Relaxed structures: FeCl2

The crystal structure of FeCl2 was changed from R-3m to C2/m, octahedral (1T) or fluorite. The composition was held, and the atoms and the lattice relaxed within each structure's symmetry.

FeCl2 (Fm-3m), spin-polarized, not the ground state, unstable to distortion according to a learned potential, relaxed in rev-vdW-DF2 (VASP):
{"group": "Fm-3m", "cell": {"a": 6.145}, "sites": [["Cl", "8c", 0.25, 0.25, 0.25], ["Fe", "4a", 0, 0, 0]]}
